Relaxed structures: Pt2GeSi

Films of Pt2GeSi with (100) faces were cut to different thicknesses. Each has the bulk's composition, and bare surfaces. Indices refer to the conventional cell of the ordered crystal (Pmma). On the tetragonal axes of the simpler crystal in which Si and Ge aren't told apart, (100) is of the type {110}. The in-plane lattice was held at the bulk's, and all atoms relaxed.

The (100) surface of Pt2GeSi (Pmma), 5.0 Å film, relaxed in PBE (GPAW):
8
Lattice="4.976 0.0002 0 -0.0002 5.059 0 0 0 15.4859" pbc="T T F"
Pt 2.488 3.507 6.441
Ge 2.488 0.929 6.503
Pt 0 1.583 6.475
Si 0 4.139 6.656
Si 0 0.92 8.83
Pt 2.488 1.552 9.045
Pt 0 3.476 9.011
Ge 2.488 4.13 8.983

The (100) surface of Pt2GeSi (Pmma), 7.5 Å film, relaxed in PBE (GPAW):
12
Lattice="4.976 0.0002 0 -0.0002 5.059 0 0 0 17.9716" pbc="T T F"
Ge 2.488 0.891 6.351
Pt 2.488 3.469 6.449
Pt 0 1.601 6.627
Si 0 4.173 6.587
Si 0 0.855 8.986
Pt 2.488 1.575 8.986
Pt 0 3.438 8.986
Ge 2.488 4.162 8.986
Pt 0 1.601 11.344
Si 0 4.173 11.385
Pt 2.488 3.469 11.523
Ge 2.488 0.891 11.621

The (100) surface of Pt2GeSi (Pmma), 9.9 Å film, relaxed in PBE (GPAW):
16
Lattice="4.976 0.0002 0 -0.0002 5.059 0 0 0 20.4573" pbc="T T F"
Ge 2.488 0.946 6.359
Pt 2.488 3.512 6.409
Pt 0 1.623 6.57
Si 0 4.164 6.64
Si 0 0.885 8.884
Ge 2.488 4.197 8.861
Pt 2.488 1.609 9.03
Pt 0 3.48 9.108
Pt 0 1.579 11.349
Pt 2.488 3.45 11.427
Ge 2.488 0.862 11.596
Si 0 4.174 11.574
Si 0 0.895 13.817
Pt 0 3.436 13.887
Pt 2.488 1.547 14.049
Ge 2.488 4.113 14.098
